Monoclinic RbCsAg3AuAs2 from first principles

RbCsAg3AuAs2 was modelled from RbKAu4P2 (I-4) by replacing K by Cs, then replacing 75% of the Au by Ag in an ordered pattern, then replacing P by As.

How was it computed?
The geometry is from r2SCAN (500 eV cutoff) under symmetry constraints. Values from the hybrid HSE06 and PBEsol follow a separate relaxation.

Computing times, on virtual CPUs of a shared AMD EPYC server
Method | k-points | One run
r2SCAN | 5×5×5 | 2.4 min on 1 CPU
PBEsol | 5×5×5 | 73 s on 1 CPU
r2SCAN+SOC | 5×5×5 | 2.8 min on 2 CPUs
HSE06 | 3×3×3 | 88 s on 2 CPUs
HISS+SOC | 3×3×3 | 2.8 min on 12 CPUs
One run is the wall time to compute the 8-atom cell from scratch, at fixed geometry with those k-points, plus any analysis of its bands, orbitals and charges, which differs between methods. Semilocal runs correct the energies, forces and stresses of HSE06 and HISS+SOC for a coarse k-mesh, and a single run's time leaves them out.

The HSE06 k-mesh is coarse, which can put its gap about 0.05 eV off.

Where are the atoms?
The crystal is monoclinic (Cm). Its primitive cell in JSON:
{"lattice_angstrom": [[0.0, -5.8788, 0.2172], [-5.8049, 0.0, 0.0], [2.9024, -2.6728, -7.8591]], "species": ["As", "As", "Cs", "Rb", "Ag", "Ag", "Ag", "Au"], "fractional": [[0.4806, 0.4999, 0.9998], [0.7736, 0.7488, 0.4975], [0.2594, 0.2469, 0.4938], [0.9802, 0.0071, 0.0141], [0.6268, 0.1236, 0.7499], [0.6268, 0.6264, 0.7499], [0.1254, 0.6233, 0.2466], [0.6272, 0.6241, 0.2483]]}

What does the calculation predict?
Property | r2SCAN | HSE06 | PBEsol
Band gap (eV) | 0.86 | 1.32 | 0.60
Formation energy (eV/atom) | −0.256 | −0.264 | −0.145
Volume per atom (Å³) | 33.95 | 35.43 | 32.92
Bulk modulus (GPa) | n/a | n/a | 30
Harmonic-mean electron mass (m_e) | 0.406 | 0.303 | n/a

In r2SCAN the gap is direct; the valence edge is mainly As p, Ag s and Ag d. The machine-learned potential MACE-MPA-0 has no result, as it relaxes the parent to another structure.

What is known of its stability?
At 0 K, r2SCAN finds no imaginary vibration at the zone centre, though HSE06 finds almost no stiffness against one strain.